Relaxed structures: AgCu3

The amount of Pd in AgCu3 was varied, by putting it in place of one Cu atom (next to 4 Ag and 8 Cu) in cells of 36, 24 and 16 atoms. In each cell the atoms and the lattice relaxed.

AgCu3 (C2/m), relaxed in r2SCAN (VASP):
{"group": "C2/m", "cell": {"a": 8.703, "b": 2.673, "c": 4.569, "beta": 101.41}, "sites": [["Ag", "2b", 0, 0.5, 0], ["Cu", "2c", 0, 0, 0.5], ["Cu", "4i", 0.2436, 0.5, 0.7341]]}

AgCu3 (C2/m), relaxed in PBEsol (VASP):
{"group": "C2/m", "cell": {"a": 8.654, "b": 2.653, "c": 4.54, "beta": 101.26}, "sites": [["Ag", "2b", 0, 0.5, 0], ["Cu", "2c", 0, 0, 0.5], ["Cu", "4i", 0.2441, 0.5, 0.7356]]}

AgCu3 (C2/m), relaxed in vdW-DF (SIESTA):
{"group": "C2/m", "cell": {"a": 8.969, "b": 2.765, "c": 4.692, "beta": 101.96}, "sites": [["Ag", "2b", 0, 0.5, 0], ["Cu", "2c", 0, 0, 0.5], ["Cu", "4i", 0.2431, 0.5, 0.7336]]}

Pd substituting for Cu (next to 4 Ag and 8 Cu) in AgCu3 (C2/m), 3.7% Pd, relaxed in r2SCAN (VASP):
{"group": "C2/m", "cell": {"a": 13.783, "b": 8.014, "c": 9.05, "beta": 108.92}, "sites": [["Ag", "2b", 0, 0.5, 0], ["Ag", "4g", 0, 0.1664, 0], ["Ag", "4i", 0.1666, 0, 0.6668], ["Ag", "8j", 0.1706, 0.3318, 0.6708], ["Cu", "4h", 0, 0.1653, 0.5], ["Cu", "4i", 0.0031, 0, 0.2593], ["Cu", "4i", 0.1642, 0.5, 0.407], ["Cu", "4i", 0.1651, 0, 0.1668], ["Cu", "4i", 0.1702, 0.5, 0.9263], ["Cu", "8j", 0.002, 0.3301, 0.2557], ["Cu", "8j", 0.1616, 0.1676, 0.4073], ["Cu", "8j", 0.1657, 0.3343, 0.166], ["Cu", "8j", 0.1707, 0.1658, 0.9276], ["Pd", "2d", 0, 0.5, 0.5]]}

Pd substituting for Cu (next to 4 Ag and 8 Cu) in AgCu3 (C2/m), 3.7% Pd, relaxed in PBEsol (VASP):
{"group": "C2/m", "cell": {"a": 13.691, "b": 7.96, "c": 8.999, "beta": 109.06}, "sites": [["Ag", "2b", 0, 0.5, 0], ["Ag", "4g", 0, 0.1664, 0], ["Ag", "4i", 0.1666, 0, 0.6669], ["Ag", "8j", 0.1704, 0.3319, 0.6706], ["Cu", "4h", 0, 0.1654, 0.5], ["Cu", "4i", 0.0028, 0, 0.2584], ["Cu", "4i", 0.1645, 0.5, 0.4081], ["Cu", "4i", 0.1652, 0, 0.1668], ["Cu", "4i", 0.1698, 0.5, 0.9254], ["Cu", "8j", 0.0016, 0.3305, 0.2551], ["Cu", "8j", 0.1623, 0.1674, 0.4084], ["Cu", "8j", 0.1658, 0.3343, 0.1661], ["Cu", "8j", 0.1702, 0.1659, 0.9266], ["Pd", "2d", 0, 0.5, 0.5]]}

Pd substituting for Cu (next to 4 Ag and 8 Cu) in AgCu3 (C2/m), 5.56% Pd, relaxed in r2SCAN (VASP):
{"group": "C2/m", "cell": {"a": 11.39, "b": 8.045, "c": 8.7, "beta": 127.37}, "sites": [["Ag", "4i", 0.2495, 0.5, 0.2496], ["Ag", "8j", 0.2455, 0.3319, 0.7437], ["Cu", "2d", 0, 0.5, 0.5], ["Cu", "4g", 0, 0.3351, 0], ["Cu", "4h", 0, 0.1651, 0.5], ["Cu", "4i", 0.1167, 0, 0.3747], ["Cu", "4i", 0.1169, 0.5, 0.8729], ["Cu", "8j", 0.1145, 0.3332, 0.3699], ["Cu", "8j", 0.1197, 0.1701, 0.8739], ["Pd", "2a", 0, 0, 0]]}

Pd substituting for Cu (next to 4 Ag and 8 Cu) in AgCu3 (C2/m), 5.56% Pd, relaxed in PBEsol (VASP):
{"group": "C2/m", "cell": {"a": 11.307, "b": 7.992, "c": 8.657, "beta": 127.53}, "sites": [["Ag", "4i", 0.2493, 0.5, 0.2496], ["Ag", "8j", 0.2455, 0.3319, 0.7442], ["Cu", "2d", 0, 0.5, 0.5], ["Cu", "4g", 0, 0.3345, 0], ["Cu", "4h", 0, 0.165, 0.5], ["Cu", "4i", 0.1179, 0.5, 0.8734], ["Cu", "4i", 0.1185, 0, 0.3754], ["Cu", "8j", 0.1157, 0.333, 0.3706], ["Cu", "8j", 0.1204, 0.1692, 0.8743], ["Pd", "2a", 0, 0, 0]]}

Pd substituting for Cu (next to 4 Ag and 8 Cu) in AgCu3 (C2/m), 8.33% Pd, relaxed in r2SCAN (VASP):
16
Lattice="3.5079 -1.341 4.5159 4.3659 4.0607 -0.0516 -0.7997 5.3638 4.5331" pbc="T T T"
Cu 2.007 2.65 1.158
Cu 3.938 1.363 2.239
Pd 3.952 4.051 2.224
Cu 1.53 1.392 3.341
Cu 5.885 2.682 3.299
Cu 1.534 4.04 3.289
Ag 3.577 8.065 4.44
Ag 3.517 0.01 4.462
Ag 3.526 5.402 4.541
Ag 3.528 2.69 4.553
Cu 5.526 4.08 5.664
Cu 1.204 5.366 5.743
Cu 5.547 6.747 5.7
Cu 3.107 1.338 6.775
Cu 3.123 4.032 6.774
Cu 5.064 5.378 7.797

Pd substituting for Cu (next to 4 Ag and 8 Cu) in AgCu3 (C2/m), 8.33% Pd, relaxed in PBEsol (VASP):
16
Lattice="3.4896 -1.3319 4.4819 4.3395 4.0308 -0.0491 -0.7937 5.3254 4.4971" pbc="T T T"
Cu 1.993 2.637 1.145
Cu 3.916 1.354 2.223
Pd 3.929 4.021 2.208
Cu 1.524 1.375 3.32
Cu 5.853 2.668 3.282
Cu 1.529 4.01 3.277
Ag 3.5 0.01 4.432
Ag 3.553 8.007 4.408
Ag 3.507 2.67 4.515
Ag 3.511 5.361 4.505
Cu 5.493 4.043 5.615
Cu 5.513 6.699 5.649
Cu 1.195 5.328 5.685
Cu 3.091 1.327 6.724
Cu 3.107 4.003 6.722
Cu 5.04 5.337 7.745

Pd substituting for Cu (next to 4 Ag and 8 Cu) in AgCu3 (C2/m), 8.33% Pd, relaxed in vdW-DF (SIESTA):
16
Lattice="3.6115 -1.3822 4.6261 4.5123 4.19 -0.0651 -0.8294 5.524 4.6471" pbc="T T T"
Cu 2.079 2.724 1.179
Cu 4.064 1.408 2.291
Pd 4.08 4.178 2.269
Cu 1.569 1.442 3.425
Cu 6.068 2.77 3.383
Cu 1.573 4.168 3.362
Ag 3.694 8.311 4.542
Ag 3.624 0.009 4.571
Ag 3.636 5.569 4.644
Ag 3.634 2.774 4.659
Cu 5.703 4.203 5.782
Cu 5.726 6.96 5.836
Cu 1.244 5.522 5.889
Cu 3.195 1.375 6.939
Cu 3.215 4.154 6.939
Cu 5.215 5.538 7.976
